Computed properties of Sr2GaAl2Ge (Pmm2)

The starting structure is that of SrAlGe (P-6m2), with half of the Ge replaced by Ga in one ordered arrangement.

Method
Structure relaxed by PBEsol in the program GPAW. Also run on that structure: LAK (VASP). Relaxed separately: the machine-learned potential PET-OMat-S.

Computing times, on virtual CPUs of a shared server
Method | k-points | One run
PBEsol (GPAW) | 9×8×5 | 90 s on 2 CPUs
LAK (VASP) | 9×8×5 | not given
PET-OMat-S | n/a | under 1 s on 1 CPU
One run is the wall time to compute the 6-atom cell from scratch, at fixed geometry with those k-points, plus any analysis of its bands, orbitals and charges, which differs between methods.

The density of states is a broadened average over interpolated bands, and can be 20% or more from the value at the Fermi level itself. The k-mesh alone can make changes of about 3% in the density of states, so its trend here is hardly resolved.

Properties
Property | Method and value
Formation energy (eV/atom) | PBEsol gives −0.438, PET-OMat-S gives −0.439
Volume per atom (Å³) | PBEsol gives 25.59, PET-OMat-S gives 26.47
Bulk modulus (GPa) | PET-OMat-S gives 44
Density of states at E_F (states/eV per atom) | PBEsol gives 0.36, LAK gives 0.28

It has no band gap in PBEsol.

Stability
At 0 K, PET-OMat-S finds no imaginary vibration in a supercell of 24 atoms.

Structure
The crystal is orthorhombic, Pmm2 (No. 25), with a = 4.348 Å, b = 4.703 Å, c = 7.509 Å. Its sites are Al 1b (0, 1/2, 0.330), 1d (1/2, 1/2, 0.836); Ga 1d (1/2, 1/2, 0.169); Ge 1b (0, 1/2, 0.665); Sr 1a (0, 0, 0.998), 1c (1/2, 0, 0.501).